Relaxed structures: InAlN2

In InAlN2, every Al atom was replaced by B, Sc or Ga. Each began in the structure of InAlN2, and the atoms and the lattice relaxed within its symmetry.

InBN2 (P3m1), unstable to distortion according to a learned potential, relaxed in LDA:
{"group": "P3m1", "cell": {"a": 3.008, "c": 10.329}, "sites": [["B", "1a", 0, 0, 0.2364], ["B", "1c", "2/3", "1/3", 0.0376], ["In", "1a", 0, 0, 0.7827], ["In", "1c", "2/3", "1/3", 0.4799], ["N", "1a", 0, 0, 0.3766], ["N", "1a", 0, 0, 0.9872], ["N", "1c", "2/3", "1/3", 0.1823], ["N", "1c", "2/3", "1/3", 0.6773]]}

InScN2 (P3m1), relaxed in LDA:
{"group": "P3m1", "cell": {"a": 3.561, "c": 10.278}, "sites": [["In", "1a", 0, 0, 0.754], ["In", "1c", "2/3", "1/3", 0.4864], ["N", "1a", 0, 0, 0.4346], ["N", "1a", 0, 0, 0.9671], ["N", "1c", "2/3", "1/3", 0.1923], ["N", "1c", "2/3", "1/3", 0.7013], ["Sc", "1a", 0, 0, 0.2297], ["Sc", "1c", "2/3", "1/3", 0.9946]]}

InGaN2 (P3m1), relaxed in LDA:
{"group": "P3m1", "cell": {"a": 3.32, "c": 10.909}, "sites": [["Ga", "1a", 0, 0, 0.2424], ["Ga", "1c", "2/3", "1/3", 0.0125], ["In", "1a", 0, 0, 0.7618], ["In", "1c", "2/3", "1/3", 0.4917], ["N", "1a", 0, 0, 0.4172], ["N", "1a", 0, 0, 0.9591], ["N", "1c", "2/3", "1/3", 0.1892], ["N", "1c", "2/3", "1/3", 0.6861]]}

InGaN2 (P3m1), held on the lattice of InAlN2, relaxed in LDA:
{"group": "P3m1", "cell": {"a": 3.285, "c": 10.766}, "sites": [["Ga", "1a", 0, 0, 0.2417], ["Ga", "1c", "2/3", "1/3", 0.0122], ["In", "1a", 0, 0, 0.7623], ["In", "1c", "2/3", "1/3", 0.4918], ["N", "1a", 0, 0, 0.4169], ["N", "1a", 0, 0, 0.9596], ["N", "1c", "2/3", "1/3", 0.1893], ["N", "1c", "2/3", "1/3", 0.6862]]}
